Relaxed structures: Sc3HfAl8

One point defect at a time was put into Sc3HfAl8: Sc vacancy (next to 12 Al, 1 Hf and 3 Sc); C interstitial. The perfect cell has 36 atoms. Its lattice was held, and the atoms relaxed.

Sc3HfAl8 (P3m1), relaxed in PBEsol:
{"group": "P3m1", "cell": {"a": 5.275, "c": 8.721}, "sites": [["Al", "1c", "2/3", "1/3", 0.066], ["Al", "1c", "2/3", "1/3", 0.5661], ["Al", "3d", 0.0086, 0.5043, 0.8185], ["Al", "3d", 0.3254, 0.1627, 0.3133], ["Hf", "1b", "1/3", "2/3", 0.1331], ["Sc", "1a", 0, 0, 0.0006], ["Sc", "1a", 0, 0, 0.6335], ["Sc", "1b", "1/3", "2/3", 0.4976]]}

Sc3HfAl8 (P3m1), relaxed in r2SCAN+SOC:
{"group": "P3m1", "cell": {"a": 5.295, "c": 8.747}, "sites": [["Al", "1b", "1/3", "2/3", 0.434], ["Al", "1b", "1/3", "2/3", 0.934], ["Al", "3d", 0.1628, 0.3256, 0.6869], ["Al", "3d", 0.5042, 0.0084, 0.1812], ["Hf", "1c", "2/3", "1/3", 0.867], ["Sc", "1a", 0, 0, 0.3667], ["Sc", "1a", 0, 0, 0.9992], ["Sc", "1c", "2/3", "1/3", 0.5022]]}

A neutral Sc vacancy (next to 12 Al, 1 Hf and 3 Sc) in Sc3HfAl8 (P3m1), 36-atom cell, relaxed in r2SCAN:
{"group": "P31m", "cell": {"a": 9.17, "c": 8.754}, "sites": [["Al", "3c", 0, 0.1633, 0.8233], ["Al", "3c", 0, 0.3345, 0.0668], ["Al", "3c", 0, 0.3394, 0.5656], ["Al", "3c", 0, 0.5055, 0.3116], ["Al", "6d", 0.1653, 0.8282, 0.3126], ["Al", "6d", 0.1708, 0.5049, 0.8181], ["Hf", "1a", 0, 0, 0.1478], ["Hf", "2b", "1/3", "2/3", 0.1301], ["Sc", "2b", "1/3", "2/3", 0.4975], ["Sc", "3c", 0, 0.6693, 0.0011], ["Sc", "3c", 0, 0.6789, 0.6292]]}

A neutral Sc vacancy (next to 12 Al, 1 Hf and 3 Sc) in Sc3HfAl8 (P3m1), 36-atom cell, relaxed in PBEsol:
{"group": "P31m", "cell": {"a": 9.137, "c": 8.721}, "sites": [["Al", "3c", 0, 0.1631, 0.8229], ["Al", "3c", 0, 0.3342, 0.0668], ["Al", "3c", 0, 0.3393, 0.5657], ["Al", "3c", 0, 0.5056, 0.3116], ["Al", "6d", 0.1649, 0.8282, 0.3131], ["Al", "6d", 0.1709, 0.5051, 0.818], ["Hf", "1a", 0, 0, 0.1468], ["Hf", "2b", "1/3", "2/3", 0.1302], ["Sc", "2b", "1/3", "2/3", 0.4971], ["Sc", "3c", 0, 0.6692, 0.0008], ["Sc", "3c", 0, 0.6786, 0.6295]]}

A neutral Sc vacancy (next to 12 Al, 1 Hf and 3 Sc) in Sc3HfAl8 (P3m1), 36-atom cell, relaxed in r2SCAN+SOC:
{"group": "P31m", "cell": {"a": 9.172, "c": 8.747}, "sites": [["Al", "3c", 0, 0.4945, 0.6884], ["Al", "3c", 0, 0.6606, 0.4344], ["Al", "3c", 0, 0.6656, 0.9332], ["Al", "3c", 0, 0.8367, 0.1767], ["Al", "6d", 0.1652, 0.3369, 0.6874], ["Al", "6d", 0.1707, 0.6656, 0.1819], ["Hf", "1a", 0, 0, 0.8525], ["Hf", "2b", "1/3", "2/3", 0.8698], ["Sc", "2b", "1/3", "2/3", 0.5027], ["Sc", "3c", 0, 0.3212, 0.3708], ["Sc", "3c", 0, 0.3306, 0.9989]]}

A neutral C interstitial in Sc3HfAl8 (P3m1), 36-atom cell, relaxed in r2SCAN:
37
Lattice="0 0 8.7544 0 9.1702 0 -7.9416 4.5851 0" pbc="T T T"
Sc -5.3 9.141 0
Sc -7.94 13.74 0
Al -6.639 6.866 1.418
Al -5.265 4.494 1.518
Al -3.897 6.862 1.518
Al -1.336 2.315 1.555
Al -0.046 4.55 1.555
Al -1.348 6.899 1.583
Al -2.639 9.115 1.603
Al -6.586 11.448 1.603
Al -4.022 11.438 1.583
Sc -2.646 4.561 3.159
Sc -7.82 4.832 3.241
Sc -5.468 8.906 3.241
C -6.703 6.903 3.392
Al -5.06 5.955 3.777
Al -0.026 6.121 3.803
Al -2.688 10.682 3.803
Sc -2.627 7.654 4.384
Sc -5.315 12.168 4.384
Sc -0.243 3.174 4.519
Al -2.732 3.078 6.048
Al -6.653 5.325 6.048
Al -3.962 5.321 6.026
Al -1.405 5.377 6.048
Al -5.312 7.649 6.048
Al -6.611 9.908 6.025
Al -4.028 9.872 6.013
Al -1.318 9.906 6.025
Al -7.937 12.272 6.013
Hf -0.024 3.047 7.623
Hf -2.63 7.643 7.594
Hf -5.307 12.176 7.594
Al -5.266 6.073 8.157
Al -0.006 6.122 8.186
Al -2.678 10.664 8.186
Sc -2.648 4.562 8.712

A neutral C interstitial in Sc3HfAl8 (P3m1), 36-atom cell, relaxed in PBEsol:
37
Lattice="0 0 8.7211 0 9.1367 0 -7.9126 4.5684 0" pbc="T T T"
Sc -5.283 9.108 0.002
Sc 0.001 9.123 0.002
Al -6.615 6.841 1.412
Al -5.248 4.478 1.508
Al -3.885 6.839 1.508
Al -1.326 2.305 1.556
Al -0.042 4.529 1.556
Al -1.344 6.874 1.579
Al -2.629 9.08 1.602
Al -6.561 11.407 1.602
Al -4.008 11.397 1.579
Sc -2.633 4.542 3.14
Sc -7.786 4.819 3.229
Sc -5.45 8.866 3.229
C -6.677 6.877 3.396
Al -5.023 5.922 3.754
Al -0.027 6.098 3.791
Al -2.677 10.644 3.791
Sc -2.617 7.626 4.368
Sc -5.296 12.123 4.368
Sc -0.25 3.167 4.511
Al -2.724 3.068 6.026
Al -6.634 5.313 6.006
Al -3.947 5.301 6.006
Al -1.402 5.358 6.026
Al -5.301 7.622 6.006
Al -4.015 9.834 5.989
Al -6.587 9.871 6
Al -1.313 9.87 6
Al -7.907 12.23 5.989
Hf -0.026 3.037 7.594
Hf -2.621 7.616 7.563
Hf -5.289 12.132 7.563
Al -5.251 6.054 8.118
Al -0.004 6.101 8.157
Al -2.669 10.622 8.157
Sc -2.637 4.545 8.68

A neutral C interstitial in Sc3HfAl8 (P3m1), 36-atom cell, relaxed in r2SCAN+SOC:
37
Lattice="0 0 8.747 0 9.1719 0 -7.9431 4.5859 0" pbc="T T T"
Sc -5.302 9.143 0
Sc -7.942 13.743 0
Al -6.64 6.868 1.415
Al -5.266 4.494 1.516
Al -3.898 6.864 1.516
Al -1.336 2.315 1.554
Al -0.046 4.55 1.554
Al -1.348 6.902 1.581
Al -2.64 9.116 1.601
Al -4.024 11.439 1.581
Al -6.588 11.45 1.601
Sc -2.648 4.562 3.156
Sc -7.822 4.831 3.238
Sc -5.467 8.909 3.238
C -6.704 6.904 3.389
Al -5.061 5.956 3.774
Al -0.026 6.123 3.8
Al -2.688 10.684 3.8
Sc -2.626 7.655 4.381
Sc -5.316 12.169 4.381
Sc -0.243 3.174 4.516
Al -2.732 3.079 6.044
Al -6.655 5.327 6.044
Al -3.963 5.322 6.022
Al -1.405 5.377 6.044
Al -5.314 7.65 6.044
Al -6.612 9.909 6.02
Al -4.029 9.874 6.008
Al -1.317 9.909 6.02
Al -7.939 12.275 6.008
Hf -0.024 3.047 7.616
Hf -2.631 7.644 7.587
Hf -5.308 12.179 7.587
Al -5.267 6.074 8.15
Al -0.006 6.124 8.179
Al -2.679 10.666 8.179
Sc -2.647 4.562 8.704
